Relaxed structures: MgCdAl4O8

One point defect at a time was put into MgCdAl4O8: O vacancy (next to 3 Al and 1 Cd); O vacancy (next to 3 Al and 1 Mg); Li interstitial. The perfect cell has 28 atoms. Its lattice was held, and the atoms relaxed.

A neutral O vacancy (next to 3 Al and 1 Cd) in MgCdAl4O8 (F-43m), 28-atom cell, relaxed in PBE (VASP):
27
Lattice="0 4.1665 4.1665 0 4.1665 -4.1665 -8.3331 0 0" pbc="T T T"
Al -7.221 3.14 -3.058
O -5.303 2.999 -2.985
O -5.303 1.182 -1.167
O -1.167 5.274 -1.203
O -7.179 3.024 -1.143
Al -3.17 5.192 -1.077
Al -7.221 1.109 -1.026
Al -5.211 3.152 -1.014
O -3.301 3.275 -0.891
O -5.085 5.079 -0.915
Mg -8.321 4.195 0.028
O -0.777 7.391 0.782
O -7.375 0.852 0.852
O -5.085 3.251 0.912
O -3.283 5.025 0.859
Al -1.002 1.005 1.005
Al -3.17 3.089 1.026
Al -5.197 5.192 1.026
O -2.978 1.121 1.121
O -1.167 2.963 1.108
O -7.15 5.346 1.18
Cd -2.042 6.241 2.074
Cd -6.603 2.443 2.443
O -3.001 2.99 2.99
Al -1.083 3.06 3.06
O -0.777 4.948 3.224
Mg -4.196 4.164 4.164

A neutral O vacancy (next to 3 Al and 1 Mg) in MgCdAl4O8 (F-43m), 28-atom cell, relaxed in PBE (VASP):
27
Lattice="0 4.1665 4.1665 0 4.1665 -4.1665 -8.3331 0 0" pbc="T T T"
O -5.324 3.016 -3.003
Cd -2.087 2.11 -2.056
O -5.324 1.163 -1.15
O -7.18 3.003 -1.163
O -1.181 5.309 -1.188
Al -5.221 3.129 -1.038
Al -3.141 5.216 -1.017
O -3.31 3.304 -0.863
O -5.052 5.044 -0.853
Mg -0.002 4.162 -0.005
Mg -4.098 0.073 0.073
O -7.463 0.865 0.865
O -5.052 3.313 0.878
O -3.287 5.053 0.887
O -0.866 7.433 0.854
Al -1.03 1.021 1.021
Al -3.141 3.15 1.05
Al -7.281 7.281 1.031
O -1.181 2.979 1.142
Al -5.211 5.223 1.056
O -7.173 5.323 1.157
Cd -6.231 2.069 2.069
O -3.012 2.993 2.993
Al -1.039 3.11 3.11
Al -7.281 5.197 3.115
O -7.457 3.277 3.277
O -0.866 5.021 3.266

A neutral Li interstitial in MgCdAl4O8 (F-43m), 28-atom cell, relaxed in PBE (VASP):
29
Lattice="0 4.1665 4.1665 0 4.1665 -4.1665 -8.3331 0 0" pbc="T T T"
O -0.894 3.318 -3.26
O -7.424 5.067 -3.242
Al -7.317 3.151 -3.069
Al -1.036 5.206 -3.112
O -5.289 3.075 -3.022
O -3.085 5.261 -3.046
Li -4.957 4.94 -2.733
O -5.317 1.162 -1.152
O -1.149 5.308 -1.163
O -2.937 7.078 -1.237
O -7.155 3.009 -1.14
Al -7.316 1.088 -1.003
Al -5.204 3.081 -0.996
Al -3.064 5.161 -1.018
Al -1.047 7.302 -1.024
O -3.3 3.284 -0.872
O -5.057 5.051 -0.919
O -0.896 0.898 -0.84
O -7.536 7.552 -0.767
Mg -8.32 4.176 0.015
O -5.025 3.265 0.882
O -3.316 5.021 0.864
Al -3.098 3.09 1.002
Al -5.215 5.222 1.013
O -1.155 2.986 1.149
O -7.153 5.357 1.173
Cd -2.097 6.235 2.069
Cd -6.415 2.29 2.164
Mg -4.069 4.042 3.879
